Relaxed structures: Mn2Ge

In Mn2Ge, every Ge atom was replaced by Al, Sn or Pb. Each began in the structure of Mn2Ge, and the atoms and the lattice relaxed within its symmetry.

Mn2Sn (P-62m), held on the lattice of Mn2Ge, spin-polarized, relaxed in PBEsol (VASP):
{"group": "P-62m", "cell": {"a": 6.435, "c": 3.327}, "sites": [["Mn", "3f", 0, 0.6009, 0], ["Mn", "3g", 0, 0.2648, 0.5], ["Sn", "1a", 0, 0, 0], ["Sn", "2d", "1/3", "2/3", 0.5]]}
